Orthorhombic HfZrCuSi4 from first principles

The starting structure is a calculated one, made by putting other elements into a structure from the Materials Project or the Crystallography Open Database and relaxing it with the learned potential PET-OMat.

How was it computed?
Our DFT code relaxed the cell in r2SCAN, with our DFT code's soft PAW datasets, plane waves to 500 eV, Gaussian smearing of 0.1 eV. That geometry also served for the hybrid HSE06 (our DFT code). A copy was also relaxed with PBEsol (our DFT code).

Computing times, on virtual CPUs of a shared AMD EPYC server
Method | k-points | One run
r2SCAN (our DFT code) | 9×9×9 | 2.3 min on 2 CPUs
r2SCAN (VASP) | 9×9×9 | not given
PBEsol (our DFT code) | 9×9×9 | 77 s on 2 CPUs
r2SCAN+SOC (our DFT code) | 9×9×9 | 1.8 min on 6 CPUs
HSE06 (our DFT code) | 9×9×9 | 77 s on 16 CPUs
HISS (our DFT code) | 9×9×9 | 62 s on 16 CPUs
One run is the wall time to compute the 14-atom cell from scratch, at fixed geometry with those k-points, plus any analysis of its bands, orbitals and charges, which differs between methods.

HSE06 tends to make a metal's bands too wide and its moments too large, so a GGA is often nearer to measurement. The density of states is a broadened average over interpolated bands, and can be 20% or more from the value at the Fermi level itself.

What does the calculation predict?
Property | Method and value
Formation energy (eV/atom) | r2SCAN gives −0.561, PBEsol gives −0.649
Volume per atom (Å³) | r2SCAN gives 15.75, PBEsol gives 15.42
Bulk modulus (GPa) | PBEsol gives 142
Density of states within 0.4 eV of E_F (states/eV per atom) | r2SCAN gives 0.25, HSE06 gives 0.21, PBEsol gives 0.27
Shear modulus (GPa) | PBEsol gives 103

It has no band gap in r2SCAN. It has none in HSE06 or HISS either.

What is known of its stability?
At 0 K, PBEsol finds no imaginary vibration at the zone centre.

Where are the atoms?
The crystal is orthorhombic (Cmcm). Its primitive cell in fractional coordinates:
a, b, c = 3.662, 3.675, 16.49 Å; α, β, γ = 83.6°, 90°, 90°
Si 0.75 0.7962 0.4075
Si 0.25 0.2038 0.5925
Si 0.75 0.5239 0.9522
Si 0.25 0.4761 0.0478
Si 0.75 0.3889 0.2222
Si 0.25 0.6111 0.7778
Si 0.75 0.1113 0.7773
Si 0.25 0.8887 0.2227
Cu 0.75 0.25 0.4999
Cu 0.25 0.75 0.5001
Zr 0.75 0.6758 0.6484
Zr 0.25 0.3242 0.3516
Hf 0.75 0.9538 0.0924
Hf 0.25 0.0462 0.9076